Relaxed structures: Ba2Mn3As2O2

In Ba2Mn3As2O2, one As atom in 8 was replaced by Ge or Te. All runs used one cell of 36 atoms, in which the atoms and the lattice relaxed.

Ba2Mn3As2O2 (I-4m2), spin-polarized, relaxed in PBEsol:
{"group": "I-4m2", "cell": {"a": 4.048, "c": 19.852}, "sites": [["As", "4e", 0, 0, 0.1796], ["Ba", "4e", 0, 0, 0.4079], ["Mn", "2a", 0, 0, 0], ["Mn", "2c", 0, 0.5, 0.25], ["Mn", "2d", 0, 0.5, 0.75], ["O", "4f", 0, 0.5, 0.5004]]}

Ge substituting for As in Ba2Mn3As2O2 (I-4m2), 1 in 8, spin-polarized, relaxed in PBEsol:
36
Lattice="-8.1113 -0.0002 0.0001 0.0002 8.1128 -0.0001 2.0279 2.0284 -9.8905" pbc="T T T"
Mn -2.028 2.028 -9.881
O -2.029 4.051 -9.883
O -4.062 6.083 -9.873
O 0.007 6.085 -9.875
O -2.03 8.118 -9.879
Mn -2.027 6.083 -9.805
Ba -4.068 4.049 -8.062
Ba 0.014 4.049 -8.063
Ba -4.068 8.119 -8.062
Ba 0.014 8.121 -8.064
Ge -2.028 6.082 -6.388
As -6.084 2.028 -6.323
As -2.024 2.026 -6.341
As -6.086 6.088 -6.328
Mn -2.026 4.066 -4.968
Mn -4.043 6.088 -4.955
Mn -2.022 8.098 -4.963
Mn -4.047 2.025 -4.943
Mn -0.005 2.028 -4.933
Mn -6.088 4.062 -4.935
Mn -0.016 6.089 -4.946
Mn -6.083 8.112 -4.926
As -4.052 4.058 -3.565
As -4.048 8.112 -3.552
As -0.006 4.059 -3.548
As -0.002 8.113 -3.537
Ba -6.071 2.036 -1.819
Ba -2.041 2.036 -1.824
Ba -6.071 6.076 -1.821
Ba -2.041 6.076 -1.826
O 0 2.032 -0.035
Mn 0 4.056 -0.016
O 0.001 6.079 -0.034
O -6.084 8.112 -0.008
O -2.028 8.113 -0.011
Mn -0.001 8.113 -0.036

Te substituting for As in Ba2Mn3As2O2 (I-4m2), 1 in 8, spin-polarized, relaxed in PBEsol:
36
Lattice="-8.1148 -0.0007 0.0003 0.0007 8.1055 -0.0004 2.0292 2.027 -10.0392" pbc="T T T"
O -2.039 4.053 -10.025
O -4.071 6.085 -10.002
Mn -2.039 6.083 -10.017
O -0.008 6.081 -10.007
O -2.036 8.112 -10.032
Ba -4.106 4.009 -8.232
Ba 0.032 4.008 -8.231
Ba -4.109 8.156 -8.232
Ba 0.03 8.156 -8.234
Te -2.035 6.085 -6.477
As -6.095 2.027 -6.391
As -2.034 2.027 -6.425
As -6.095 6.084 -6.434
Mn -4.065 2.027 -5.012
Mn -0.006 2.027 -5.006
Mn -6.095 4.055 -5.014
Mn -6.096 8.109 -5.004
Mn -2.034 3.955 -4.92
Mn -4.162 6.084 -4.947
Mn 0.09 6.085 -4.941
Mn -2.032 8.211 -4.908
As -4.08 4.044 -3.585
As 0.008 4.044 -3.577
As -4.08 8.119 -3.577
As 0.009 8.12 -3.566
Ba -6.086 2.041 -1.84
Ba -2.047 2.042 -1.83
Ba -6.087 6.069 -1.835
Ba -2.049 6.07 -1.847
Mn -0.011 8.108 -0.076
O -0.007 2.02 -0.028
Mn -0.012 4.056 0
O -0.024 6.09 -0.033
O -6.106 8.106 -0.023
Mn -4.068 8.108 -0.022
O -2.033 8.11 -0.028
